PbHg4Se2Te3 (I-4m2)

This crystal was modelled from PbCd4Se2Te3 (I-4m2; itself made from CdTe by substitution) by replacing Cd by Hg.

The geometry is from r2SCAN (VASP, 500 eV cutoff) under symmetry constraints. Single-point runs followed with the hybrid HSE06 (VASP). Values from PBEsol (VASP) and the machine-learned potential PET-OMat-S follow a separate relaxation.

Computing times, on virtual CPUs of a shared Intel Xeon server
Method | k-points | One run
r2SCAN (VASP) | 7×7×7 | 3.5 min on 16 CPUs
PBEsol (VASP) | 7×7×7 | 3.4 min on 4 CPUs
TPSS (VASP) | 7×7×7 | 42 min on 2 CPUs
MS0 (VASP) | 7×7×7 | 3 min on 4 CPUs
HSE06 (VASP) | 4×4×4 | 30 min on 16 CPUs
PET-OMat-S | n/a | under 1 s on 1 CPU
One run is the wall time to compute the 10-atom cell from scratch, at fixed geometry with those k-points, plus any analysis of its bands, orbitals and charges, which differs between methods.

A machine-learned potential finds that this structure, once disturbed, distorts and gains at least 25 meV per atom. Spin-orbit coupling is left out of the properties listed below, though the crystal holds Hg, Pb and Te.

The crystal is tetragonal, I-4m2 (No. 119), with a = 4.594 Å, c = 33.395 Å. Its sites are Se 4f (1/2, 0, 0.1570); Hg 4e (0, 0, 0.2994), 4e (0, 0, 0.1135); Te 4f (0, 1/2, 0.0637), 2c (0, 1/2, 1/4); Pb 2b (0, 0, 1/2). Hg has 2 Se at 2.72 and 2 Te at 2.83 to 2.84 Å.

At 0 K, PET-OMat-S finds a vibration that is very soft or unstable.

Band gap (eV): r2SCAN gives 0.20, HSE06 gives 0.50, PBEsol gives 0.00
Formation energy (eV/atom): r2SCAN gives −0.196, PBEsol gives −0.126, PET-OMat-S gives −0.165
Volume per atom (Å³): r2SCAN gives 35.24, PBEsol gives 34.29, PET-OMat-S gives 36.46

The r2SCAN gap is so narrow that the bands may be crossed or inverted.